Relaxed structures from a DFT study of Mg on Al's site in AlF3 (R-3c)

They can include metastable forms and reference structures, such as a clean host or a free molecule. Learned potentials proposed many of the starting structures, and made any amorphous part.

A periodic cell (Al15F48Mg, net moment 1 μB), relaxed in DD-RSH-CAM:
64
Lattice="-4.884 -8.4593 0 -9.768 0 0 -4.884 -2.8198 -8.323" pbc="T T T"
F -14.39 -9.874 -7.279
F -16.01 -7.953 -7.263
F -11.119 -7.994 -7.297
F -13.564 -7.528 -7.278
F -11.919 -5.656 -7.266
F -7.026 -5.55 -7.324
F -11.141 -3.28 -7.327
F -6.451 -2.915 -7.253
F -9.415 -9.803 -7.246
F -8.67 -7.424 -7.218
F -13.617 -3.851 -7.16
F -8.677 -3.772 -7.213
Al -14.651 -8.457 -6.242
Al -9.767 -8.455 -6.236
Al -12.216 -4.237 -6.238
Al -7.457 -4.371 -6.102
F -10.875 -9.507 -5.278
F -5.941 -4.668 -5.288
F -15.746 -9.378 -5.21
F -13.298 -8.978 -5.224
F -14.902 -7.041 -5.206
F -10.796 -4.684 -5.234
F -12.468 -2.81 -5.209
F -8.432 -8.896 -5.149
F -10.135 -7.091 -5.143
F -8.407 -5.372 -5.134
F -13.236 -5.196 -5.119
F -7.635 -2.921 -5.124
Al -12.206 -9.861 -4.154
Al -7.325 -9.868 -4.162
Al -14.641 -5.647 -4.154
Al -9.822 -5.672 -4.116
F -11.822 -8.373 -3.285
F -6.332 -6.062 -3.235
F -11.115 -2.387 -3.175
F -7.064 -8.461 -3.12
F -13.607 -6.596 -3.073
F -11.206 -5.973 -3.114
F -9.449 -4.228 -3.143
F -4.649 -4.229 -3.127
F -6.237 -2.322 -3.108
F -3.792 -1.898 -3.115
F -8.665 -1.841 -3.095
F -8.777 -6.635 -3.045
Al -12.154 -7.047 -2.121
Al -7.318 -7.036 -2.09
Al -9.783 -2.822 -2.08
Al -4.883 -2.819 -2.076
F -12.988 -8.184 -1.196
F -5.917 -7.397 -1.165
F -10.707 -7.449 -1.132
F -7.628 -5.616 -1.062
F -10.869 -3.843 -1.079
F -10.171 -1.492 -1.064
F -12.513 -5.708 -0.974
F -5.976 -3.746 -1.044
F -8.424 -3.279 -1.026
F -3.526 -3.314 -1.047
F -5.118 -1.401 -1.032
F -8.309 -8.025 -0.95
Mg -14.442 -8.411 -0.159
Al -9.766 -8.442 -0.014
Al -12.214 -4.244 -0.007
Al -7.33 -4.226 -0.002

A periodic cell (Al15F48Mg, charge +1), relaxed in HSE06:
64
Lattice="-4.884 -8.4593 0 -9.768 0 0 -4.884 -2.8198 -8.323" pbc="T T T"
Mg -5.254 -3.163 -8.264
F -17.948 -10.065 -7.709
F -11.232 -3.269 -7.361
F -14.322 -9.883 -7.292
F -11.111 -8.203 -7.341
F -16.088 -8.034 -7.279
F -13.592 -7.462 -7.272
F -8.767 -7.445 -7.272
F -6.903 -5.536 -7.334
F -11.767 -5.748 -7.22
F -13.69 -4.047 -7.205
F -8.803 -3.889 -7.236
F -6.524 -2.944 -7.001
Al -14.666 -8.46 -6.249
Al -12.218 -4.301 -6.243
Al -7.387 -4.201 -6.163
Al -9.869 -8.25 -6.111
F -8.441 -8.915 -5.334
F -12.643 -2.842 -5.273
F -15.73 -9.495 -5.249
F -10.834 -9.455 -5.214
F -13.257 -8.851 -5.193
F -15.016 -7.052 -5.195
F -8.308 -5.401 -5.238
F -5.908 -4.589 -5.196
F -10.711 -4.514 -5.244
F -10.302 -6.942 -5.115
F -13.155 -5.332 -5.095
F -7.855 -2.882 -5.02
Al -4.891 -5.644 -4.152
Al -9.695 -5.531 -4.166
Al -12.216 -1.471 -4.194
Al -7.373 -1.403 -4.122
F -11.155 -2.59 -3.28
F -6.992 -8.491 -3.177
F -6.326 -6.024 -3.153
F -11.15 -5.742 -3.157
F -3.858 -1.809 -3.16
F -11.839 -8.371 -3.089
F -8.79 -6.689 -3.122
F -9.192 -4.192 -3.144
F -4.505 -4.246 -3.101
F -6.304 -2.412 -3.12
F -13.629 -6.707 -3.034
F -8.751 -1.669 -3.011
Al -12.064 -6.835 -2.228
Al -7.322 -7.073 -2.088
Al -9.781 -2.868 -2.124
Al -4.89 -2.818 -2.089
F -10.446 -1.573 -1.209
F -10.825 -7.368 -1.073
F -5.909 -7.402 -1.068
F -12.616 -5.586 -1.092
F -7.739 -5.637 -1.067
F -10.776 -3.975 -1.1
F -5.277 -1.388 -1.083
F -8.355 -8.106 -1.024
F -5.92 -3.86 -1.05
F -3.469 -3.158 -1.033
F -8.383 -3.149 -0.997
F -13.187 -7.95 -0.568
Al -7.336 -4.246 -0.029
Al -2.421 -4.164 -0.009
Al -4.892 -0.024 0.001

A periodic cell (Al15F48Mg, net moment 1 μB), relaxed in HSE06:
64
Lattice="-4.884 -8.4593 0 -9.768 0 0 -4.884 -2.8198 -8.323" pbc="T T T"
Al -17.092 -7.064 -8.315
F -14.228 -9.845 -7.284
F -16.084 -8.086 -7.253
F -11.212 -8.124 -7.278
F -8.766 -7.493 -7.277
F -13.631 -7.396 -7.275
F -11.746 -5.675 -7.273
F -6.922 -5.597 -7.282
F -13.604 -4.001 -7.261
F -8.616 -3.792 -7.292
F -11.124 -3.189 -7.293
F -6.362 -2.861 -7.212
F -9.583 -10.031 -7.092
Al -12.198 -4.247 -6.266
Al -14.646 -8.449 -6.235
Al -9.84 -8.437 -6.177
Al -7.337 -4.255 -6.147
F -5.844 -4.543 -5.252
F -12.617 -2.813 -5.252
F -15.681 -9.507 -5.221
F -13.245 -8.835 -5.183
F -8.385 -8.836 -5.214
F -15.037 -7.032 -5.206
F -10.216 -7.024 -5.187
F -13.168 -5.304 -5.153
F -8.35 -5.334 -5.209
F -10.754 -4.562 -5.214
F -10.829 -9.502 -5.142
F -7.739 -2.857 -5.109
Al -14.617 -5.633 -4.16
Al -12.213 -1.432 -4.179
Al -9.783 -5.625 -4.146
Al -7.355 -1.396 -4.098
F -6.935 -8.463 -3.168
F -11.754 -8.407 -3.171
F -6.35 -5.943 -3.222
F -11.199 -2.551 -3.211
F -13.633 -6.688 -3.1
F -8.765 -6.701 -3.136
F -11.205 -5.925 -3.117
F -9.313 -4.229 -3.135
F -4.485 -4.221 -3.115
F -6.321 -2.441 -3.065
F -3.858 -1.783 -3.122
F -8.775 -1.737 -3.076
Al -12.163 -7.028 -2.09
Al -7.301 -7.024 -2.122
Al -9.812 -2.863 -2.089
Al -4.877 -2.816 -2.065
F -5.868 -7.299 -1.177
F -13.008 -8.158 -1.094
F -8.296 -8.086 -1.052
F -10.689 -7.339 -1.077
F -7.746 -5.608 -1.075
F -10.796 -3.982 -1.065
F -10.394 -1.557 -1.109
F -12.633 -5.666 -1.006
F -5.897 -3.872 -1.032
F -8.371 -3.16 -1.028
F -3.46 -3.191 -1.015
F -5.23 -1.398 -1.018
Mg -9.685 -0.101 -0.204
Al -9.729 -8.416 -0.024
Al -7.338 -4.224 -0.011

A periodic cell (Al15F48Mg, charge +1), relaxed in DD-RSH-CAM:
64
Lattice="-4.884 -8.4593 0 -9.768 0 0 -4.884 -2.8198 -8.323" pbc="T T T"
Mg -5.228 -3.175 -8.264
Al -9.781 -2.832 -8.318
F -18.026 -10.075 -7.735
F -11.046 -8.121 -7.352
F -7.015 -5.523 -7.358
F -11.215 -3.331 -7.382
F -14.461 -9.876 -7.287
F -16.02 -7.92 -7.279
F -13.527 -7.574 -7.271
F -8.703 -7.526 -7.245
F -11.869 -5.752 -7.211
F -13.652 -3.986 -7.205
F -8.758 -3.77 -7.216
F -6.437 -3.013 -6.973
Al -14.668 -8.455 -6.244
Al -12.223 -4.297 -6.243
Al -7.375 -4.192 -6.161
Al -9.858 -8.252 -6.11
F -8.516 -9.014 -5.324
F -8.357 -5.306 -5.251
F -12.533 -2.83 -5.286
F -15.808 -9.374 -5.247
F -10.906 -9.362 -5.225
F -13.333 -8.958 -5.183
F -14.89 -7.049 -5.196
F -5.955 -4.697 -5.205
F -10.763 -4.594 -5.246
F -10.18 -6.946 -5.115
F -13.21 -5.226 -5.083
F -7.743 -2.889 -5.003
Al -9.695 -5.529 -4.176
Al -12.223 -1.467 -4.194
Al -4.893 -5.645 -4.148
Al -7.372 -1.403 -4.125
F -11.108 -2.487 -3.282
F -7.122 -8.501 -3.162
F -6.273 -6.134 -3.167
F -11.099 -5.841 -3.163
F -9.295 -4.18 -3.173
F -3.803 -1.921 -3.158
F -11.952 -8.362 -3.102
F -8.727 -6.59 -3.12
F -4.644 -4.243 -3.099
F -6.244 -2.288 -3.109
F -13.577 -6.597 -3.02
F -8.688 -1.77 -3.013
Al -12.053 -6.849 -2.222
Al -7.324 -7.071 -2.09
Al -9.782 -2.873 -2.137
Al -4.896 -2.816 -2.086
F -10.314 -1.566 -1.21
F -10.866 -7.471 -1.098
F -5.962 -7.493 -1.076
F -7.621 -5.628 -1.08
F -10.857 -3.888 -1.137
F -5.146 -1.391 -1.063
F -8.414 -7.991 -1.014
F -12.503 -5.63 -1.046
F -5.983 -3.745 -1.039
F -8.45 -3.263 -0.992
F -3.537 -3.283 -1.034
F -13.218 -7.909 -0.574
Al -7.336 -4.252 -0.026
Al -2.428 -4.169 -0.006

A periodic cell (Al15F48Mg, net moment 1 μB), relaxed in DD-RSH-CAM:
64
Lattice="-4.884 -8.4593 0 -9.768 0 0 -4.884 -2.8198 -8.323" pbc="T T T"
F -14.409 -9.876 -7.28
F -9.422 -9.79 -7.266
F -11.114 -7.975 -7.286
F -13.564 -7.541 -7.287
F -11.943 -5.655 -7.27
F -7.024 -5.532 -7.339
F -11.136 -3.298 -7.327
F -16.012 -7.937 -7.25
F -8.664 -7.413 -7.209
F -8.676 -3.765 -7.209
F -6.475 -2.854 -7.249
F -13.622 -3.83 -7.146
Al -14.652 -8.459 -6.241
Al -9.762 -8.457 -6.24
Al -12.22 -4.238 -6.237
Al -7.456 -4.366 -6.101
F -10.877 -9.505 -5.282
F -5.942 -4.684 -5.296
F -15.747 -9.371 -5.204
F -13.298 -8.99 -5.233
F -8.431 -8.916 -5.162
F -14.881 -7.047 -5.2
F -10.806 -4.711 -5.24
F -12.445 -2.817 -5.201
F -10.121 -7.109 -5.131
F -8.415 -5.371 -5.148
F -13.243 -5.19 -5.117
F -7.627 -2.926 -5.114
Al -12.205 -9.861 -4.154
Al -14.642 -5.647 -4.152
Al -12.209 -1.411 -4.161
Al -9.822 -5.675 -4.119
F -11.838 -8.371 -3.288
F -6.33 -6.073 -3.24
F -9.459 -4.222 -3.162
F -11.114 -2.373 -3.163
F -7.085 -8.46 -3.128
F -13.603 -6.579 -3.065
F -11.197 -5.983 -3.109
F -4.667 -4.226 -3.13
F -6.233 -2.304 -3.099
F -3.788 -1.908 -3.117
F -8.665 -1.843 -3.097
F -8.77 -6.62 -3.043
Al -12.155 -7.045 -2.115
Al -7.318 -7.038 -2.093
Al -9.781 -2.825 -2.083
Al -4.882 -2.82 -2.078
F -13 -8.176 -1.194
F -5.916 -7.419 -1.183
F -10.709 -7.467 -1.135
F -7.604 -5.621 -1.058
F -10.868 -3.848 -1.085
F -3.528 -3.326 -1.051
F -12.5 -5.707 -0.966
F -5.973 -3.735 -1.035
F -8.421 -3.297 -1.042
F -10.157 -1.502 -1.05
F -5.1 -1.407 -1.027
F -8.312 -8.018 -0.949
Mg -14.449 -8.412 -0.153
Al -9.765 -8.446 -0.012
Al -12.21 -4.24 -0.005
Al -7.33 -4.227 -0.004
